Tetragonal CaVNiAs2 from first principles

This crystal was built from SrVNiAs2 (I-4m2) by replacing Sr by Ca.

How was it computed?
Structure relaxed by PBEsol in our DFT code. Also run on that structure: the hybrid HSE06 (VASP). Relaxed separately: the machine-learned potential MACE-MPA-0.

Computing times, on virtual CPUs of a shared Intel Xeon server
Method | k-points | One run
PBEsol (our DFT code) | 9×9×9 | 2.2 min on 1 CPU
r2SCAN (our DFT code) | 9×9×9 | 1.8 min on 1 CPU
HSE06 (VASP) | 8×8×8 | not given
MACE-MPA-0 | n/a | under 1 s on 1 CPU
PBEsol+DMFT (w2dynamics) | 10×10×10 | not given
One run is the wall time to compute the 5-atom cell from scratch, at fixed geometry with those k-points, plus any analysis of its bands, orbitals and charges, which differs between methods. HSE06 (VASP) takes its exact exchange from every second k-point along each axis. DMFT's k-points and times are for primitive cells, which can have fewer atoms, and one run covers its bands and all the iterations of its loop.

HSE06 tends to make a metal's bands too wide and its moments too large, so a GGA is often nearer to measurement. The density of states is a broadened average over interpolated bands, and can be 20% or more from the value at the Fermi level itself. Bulk CaVNiAs2 was computed with parallel spins. At its relaxed geometry under PBEsol, one antiparallel start ends within 15 meV per magnetic atom, so the true order is left open.

What does the calculation predict?
Formation energy (eV/atom): PBEsol gives −0.686, MACE-MPA-0 gives −0.667
Spin moment per atom (μB): PBEsol gives 0.20, HSE06 gives 0.25
Volume per atom (Å³): PBEsol gives 17.55, MACE-MPA-0 gives 18.30
Bulk modulus (GPa): PBEsol gives 74, MACE-MPA-0 gives 58
Density of states at E_F (states/eV per atom): PBEsol gives 0.55, HSE06 gives 0.18

It has no band gap in PBEsol, and the states at the Fermi level are mainly V d. It has none in HSE06 either. The hybrid HSE06 in our DFT code has no result, as its electronic state failed the program's own checks. The hybrid HISS in our DFT code has no result, as its electronic state failed the program's own checks. Dynamical mean-field theory (PBEsol+DMFT in w2dynamics; U = 8.5 eV and J = 0.93 eV on Ni d; U = 4.9 eV and J = 0.64 eV on V d; a static U of 2 eV on As p) describes the paramagnet at 600 K. Such results depend on U and J, and some true Mott insulators stay metals. The paramagnet is a metal whose quasiparticles are damped, so its mass enhancement is rough. It has a mass enhancement of 1.8 and unscreened d moments of up to 0.9 μB.

What is known of its stability?
At 0 K, PBEsol finds no imaginary vibration at the zone centre, though MACE-MPA-0 finds a vibration that is very soft or unstable.

Where are the atoms?
The crystal is tetragonal (I-4m2). Its primitive cell in fractional coordinates:
a, b, c = 3.906, 3.906, 6.382 Å; α, β, γ = 107.82°, 72.18°, 90°
V 0.25 0.25 0.5
Ni 0.75 0.75 0.5
As 0.3686 0.6314 0.2627
As 0.6314 0.3686 0.7373
Ca 0 0 0